Relaxed structures: In5GaP2As4

One point defect at a time was put into In5GaP2As4: As-on-P antisite (next to 3 Ga and 1 In); As vacancy (site 2 of 4); In vacancy (site 5 of 5). The perfect cell has 48 atoms. Its lattice was held, and the atoms relaxed.

In5GaP2As4 (P3m1), relaxed in r2SCAN:
{"group": "P3m1", "cell": {"a": 4.22, "c": 20.721}, "sites": [["As", "1a", 0, 0, 0.6617], ["As", "1b", "1/3", "2/3", 0.3261], ["As", "1b", "1/3", "2/3", 0.8341], ["As", "1c", "2/3", "1/3", 0.0064], ["Ga", "1b", "1/3", "2/3", 0.2079], ["In", "1a", 0, 0, 0.0519], ["In", "1a", 0, 0, 0.5344], ["In", "1b", "1/3", "2/3", 0.707], ["In", "1c", "2/3", "1/3", 0.371], ["In", "1c", "2/3", "1/3", 0.8794], ["P", "1a", 0, 0, 0.1757], ["P", "1c", "2/3", "1/3", 0.4943]]}

In5GaP2As4 (P3m1), relaxed in PBEsol:
{"group": "P3m1", "cell": {"a": 4.204, "c": 20.662}, "sites": [["As", "1a", 0, 0, 0.3386], ["As", "1b", "1/3", "2/3", 0.166], ["As", "1b", "1/3", "2/3", 0.6741], ["As", "1c", "2/3", "1/3", 0.9934], ["Ga", "1b", "1/3", "2/3", 0.7927], ["In", "1a", 0, 0, 0.466], ["In", "1a", 0, 0, 0.9473], ["In", "1b", "1/3", "2/3", 0.293], ["In", "1c", "2/3", "1/3", 0.1202], ["In", "1c", "2/3", "1/3", 0.629], ["P", "1a", 0, 0, 0.8239], ["P", "1c", "2/3", "1/3", 0.5057]]}

A neutral As-on-P antisite (next to 3 Ga and 1 In) in In5GaP2As4 (P3m1), 48-atom cell, relaxed in r2SCAN:
{"group": "P3m1", "cell": {"a": 8.44, "c": 20.721}, "sites": [["As", "1a", 0, 0, 0.1759], ["As", "1a", 0, 0, 0.6616], ["As", "1b", "1/3", "2/3", 0.0062], ["As", "1c", "2/3", "1/3", 0.3264], ["As", "1c", "2/3", "1/3", 0.8333], ["As", "3d", 0, 0.5, 0.6617], ["As", "3d", 0.1666, 0.3332, 0.8339], ["As", "3d", 0.1675, 0.3351, 0.3268], ["As", "3d", 0.335, 0.1675, 0.0057], ["Ga", "1c", "2/3", "1/3", 0.2084], ["Ga", "3d", 0.1702, 0.3403, 0.2086], ["In", "1a", 0, 0, 0.049], ["In", "1a", 0, 0, 0.5344], ["In", "1b", "1/3", "2/3", 0.3729], ["In", "1b", "1/3", "2/3", 0.8791], ["In", "1c", "2/3", "1/3", 0.7066], ["In", "3d", 0.0004, 0.5002, 0.0519], ["In", "3d", 0.1666, 0.3333, 0.7069], ["In", "3d", 0.3329, 0.1665, 0.371], ["In", "3d", 0.3342, 0.1671, 0.8789], ["In", "3d", 0.5003, 0.0006, 0.5346], ["P", "1b", "1/3", "2/3", 0.4957], ["P", "3d", 0.0006, 0.5003, 0.1758], ["P", "3d", 0.3333, 0.1667, 0.4943]]}

A neutral As-on-P antisite (next to 3 Ga and 1 In) in In5GaP2As4 (P3m1), 48-atom cell, relaxed in PBEsol:
{"group": "P3m1", "cell": {"a": 8.408, "c": 20.662}, "sites": [["As", "1a", 0, 0, 0.1763], ["As", "1a", 0, 0, 0.6613], ["As", "1b", "1/3", "2/3", 0.0063], ["As", "1c", "2/3", "1/3", 0.3262], ["As", "1c", "2/3", "1/3", 0.8331], ["As", "3d", 0.0001, 0.5, 0.6614], ["As", "3d", 0.1666, 0.3332, 0.8339], ["As", "3d", 0.1676, 0.3351, 0.3266], ["As", "3d", 0.3351, 0.1676, 0.0059], ["Ga", "1c", "2/3", "1/3", 0.2079], ["Ga", "3d", 0.1703, 0.3407, 0.2081], ["In", "1a", 0, 0, 0.0496], ["In", "1a", 0, 0, 0.534], ["In", "1b", "1/3", "2/3", 0.3731], ["In", "1b", "1/3", "2/3", 0.8795], ["In", "1c", "2/3", "1/3", 0.7065], ["In", "3d", 0.0005, 0.5002, 0.0526], ["In", "3d", 0.1666, 0.3333, 0.7069], ["In", "3d", 0.3329, 0.1665, 0.371], ["In", "3d", 0.3343, 0.1671, 0.8793], ["In", "3d", 0.5003, 0.0006, 0.5342], ["P", "1b", "1/3", "2/3", 0.4957], ["P", "3d", 0.0005, 0.5002, 0.1761], ["P", "3d", 0.3333, 0.1667, 0.4943]]}

A neutral As vacancy (site 2 of 4) in In5GaP2As4 (P3m1), 48-atom cell, spin-polarized, relaxed in r2SCAN:
{"group": "P3m1", "cell": {"a": 8.44, "c": 20.721}, "sites": [["As", "1a", 0, 0, 0.8342], ["As", "1b", "1/3", "2/3", 0.6587], ["As", "1c", "2/3", "1/3", 0.0086], ["As", "3d", 0.0002, 0.5001, 0.8345], ["As", "3d", 0.007, 0.5035, 0.3291], ["As", "3d", 0.1667, 0.3334, 0.0073], ["As", "3d", 0.334, 0.167, 0.662], ["Ga", "1a", 0, 0, 0.1942], ["Ga", "3d", 0.0058, 0.5029, 0.2117], ["In", "1a", 0, 0, 0.7064], ["In", "1b", "1/3", "2/3", 0.0529], ["In", "1b", "1/3", "2/3", 0.5286], ["In", "1c", "2/3", "1/3", 0.3685], ["In", "1c", "2/3", "1/3", 0.8799], ["In", "3d", 0.0023, 0.5011, 0.7065], ["In", "3d", 0.1472, 0.2944, 0.368], ["In", "3d", 0.1664, 0.3329, 0.8797], ["In", "3d", 0.3319, 0.166, 0.0533], ["In", "3d", 0.3341, 0.167, 0.5344], ["P", "1b", "1/3", "2/3", 0.1764], ["P", "1c", "2/3", "1/3", 0.4932], ["P", "3d", 0.1645, 0.329, 0.4925], ["P", "3d", 0.3331, 0.1666, 0.1786]]}

A neutral As vacancy (site 2 of 4) in In5GaP2As4 (P3m1), 48-atom cell, spin-polarized, relaxed in PBEsol:
{"group": "P3m1", "cell": {"a": 8.408, "c": 20.662}, "sites": [["As", "1a", 0, 0, 0.834], ["As", "1b", "1/3", "2/3", 0.6578], ["As", "1c", "2/3", "1/3", 0.0092], ["As", "3d", 0.0002, 0.5001, 0.8344], ["As", "3d", 0.0079, 0.5039, 0.3294], ["As", "3d", 0.1667, 0.3334, 0.0074], ["As", "3d", 0.334, 0.167, 0.6617], ["Ga", "1a", 0, 0, 0.1965], ["Ga", "3d", 0.0052, 0.5026, 0.2116], ["In", "1a", 0, 0, 0.7063], ["In", "1b", "1/3", "2/3", 0.0534], ["In", "1b", "1/3", "2/3", 0.5274], ["In", "1c", "2/3", "1/3", 0.3682], ["In", "1c", "2/3", "1/3", 0.8802], ["In", "3d", 0.0027, 0.5014, 0.7064], ["In", "3d", 0.1462, 0.2923, 0.3674], ["In", "3d", 0.1664, 0.3328, 0.8799], ["In", "3d", 0.3314, 0.1657, 0.0539], ["In", "3d", 0.3342, 0.1671, 0.5341], ["P", "1b", "1/3", "2/3", 0.1766], ["P", "1c", "2/3", "1/3", 0.4928], ["P", "3d", 0.1642, 0.3284, 0.4919], ["P", "3d", 0.3336, 0.1668, 0.1791]]}

A neutral In vacancy (site 5 of 5) in In5GaP2As4 (P3m1), 48-atom cell, relaxed in r2SCAN:
{"group": "P3m1", "cell": {"a": 8.44, "c": 20.721}, "sites": [["As", "1a", 0, 0, 0.6661], ["As", "1b", "1/3", "2/3", 0.9894], ["As", "1c", "2/3", "1/3", 0.3249], ["As", "1c", "2/3", "1/3", 0.8352], ["As", "3d", 0.0022, 0.5011, 0.6631], ["As", "3d", 0.1666, 0.3333, 0.3257], ["As", "3d", 0.1851, 0.3702, 0.8399], ["As", "3d", 0.3362, 0.1681, 0.0046], ["Ga", "1c", "2/3", "1/3", 0.2055], ["Ga", "3d", 0.1669, 0.3338, 0.2069], ["In", "1a", 0, 0, 0.0499], ["In", "1a", 0, 0, 0.5379], ["In", "1b", "1/3", "2/3", 0.3712], ["In", "1c", "2/3", "1/3", 0.7083], ["In", "3d", 0.0004, 0.5002, 0.5358], ["In", "3d", 0.0149, 0.5075, 0.0485], ["In", "3d", 0.1677, 0.3354, 0.7137], ["In", "3d", 0.3235, 0.1617, 0.8759], ["In", "3d", 0.3336, 0.1668, 0.3716], ["P", "1a", 0, 0, 0.1744], ["P", "1b", "1/3", "2/3", 0.4947], ["P", "3d", 0.0015, 0.5007, 0.1735], ["P", "3d", 0.3326, 0.1663, 0.4953]]}

A neutral In vacancy (site 5 of 5) in In5GaP2As4 (P3m1), 48-atom cell, relaxed in PBEsol:
{"group": "P3m1", "cell": {"a": 8.408, "c": 20.662}, "sites": [["As", "1a", 0, 0, 0.9846], ["As", "1b", "1/3", "2/3", 0.3242], ["As", "1b", "1/3", "2/3", 0.8357], ["As", "1c", "2/3", "1/3", 0.6676], ["As", "3d", 0.0036, 0.5018, 0.0039], ["As", "3d", 0.1652, 0.3303, 0.6635], ["As", "3d", 0.2849, 0.1424, 0.8419], ["As", "3d", 0.3335, 0.1667, 0.3254], ["Ga", "1b", "1/3", "2/3", 0.2041], ["Ga", "3d", 0.3329, 0.1664, 0.206], ["In", "1a", 0, 0, 0.3714], ["In", "1b", "1/3", "2/3", 0.7089], ["In", "1c", "2/3", "1/3", 0.0495], ["In", "1c", "2/3", "1/3", 0.5389], ["In", "3d", 0.0004, 0.5002, 0.3719], ["In", "3d", 0.1576, 0.3151, 0.0477], ["In", "3d", 0.1665, 0.3329, 0.5361], ["In", "3d", 0.3307, 0.1654, 0.7157], ["In", "3d", 0.5067, 0.0135, 0.8751], ["P", "1a", 0, 0, 0.4948], ["P", "1c", "2/3", "1/3", 0.174], ["P", "3d", 0.1657, 0.3314, 0.1726], ["P", "3d", 0.5005, 0.0011, 0.4956]]}
